Relaxed structures: Mn2CoZn

Films of Mn2CoZn with (110) faces were cut to different thicknesses. Each has the bulk's composition, and bare surfaces. The in-plane lattice was held at the bulk's, and all atoms relaxed.

Mn2CoZn (F-43m), spin-polarized, relaxed in PBEsol (doubtful):
{"group": "F-43m", "cell": {"a": 5.682}, "sites": [["Co", "4b", 0, 0, 0.5], ["Mn", "4a", 0, 0, 0], ["Mn", "4c", 0.25, 0.25, 0.25], ["Zn", "4d", 0.25, 0.25, 0.75]]}

The (110) surface of Mn2CoZn (F-43m), 4.0 Å film, spin-polarized, relaxed in PBEsol:
8
Lattice="5.6825 0 0 0 4.0181 0 0 0 15.0091" pbc="T T F"
Mn 4.382 0 6.033
Zn 1.333 0 6.125
Mn 2.771 2.009 6.739
Co 0.038 2.009 6.904
Co 2.879 0 8.105
Mn 5.612 0 8.271
Zn 4.174 2.009 8.884
Mn 1.541 2.009 8.976

The (110) surface of Mn2CoZn (F-43m), 6.0 Å film, spin-polarized, relaxed in PBEsol (doubtful):
12
Lattice="5.6825 0 0 0 4.0181 0 0 0 17.0181" pbc="T T F"
Zn 1.349 0 6.263
Mn 2.862 2.009 6.366
Co 5.618 2.009 6.662
Mn 4.443 0 6.762
Mn 0.092 0 8.509
Co 2.743 0 8.509
Mn 1.434 2.009 8.509
Zn 4.123 2.009 8.509
Mn 4.443 0 10.256
Co 5.618 2.009 10.356
Mn 2.862 2.009 10.652
Zn 1.349 0 10.755

The (110) surface of Mn2CoZn (F-43m), 8.0 Å film, spin-polarized, relaxed in PBEsol (doubtful):
16
Lattice="5.6825 0 0 0 4.0181 0 0 0 19.0272" pbc="T T F"
Zn 1.29 0 5.868
Mn 4.296 0 6.296
Co 0.078 2.009 6.695
Mn 2.504 2.009 6.769
Mn 0.275 0 8.19
Co 2.832 0 8.199
Zn 4.313 2.009 8.571
Mn 1.459 2.009 8.882
Mn 4.3 0 10.145
Zn 1.472 0 10.456
Mn 3.116 2.009 10.837
Co 5.674 2.009 10.828
Co 2.919 0 12.332
Mn 5.345 0 12.258
Mn 1.455 2.009 12.731
Zn 4.132 2.009 13.159
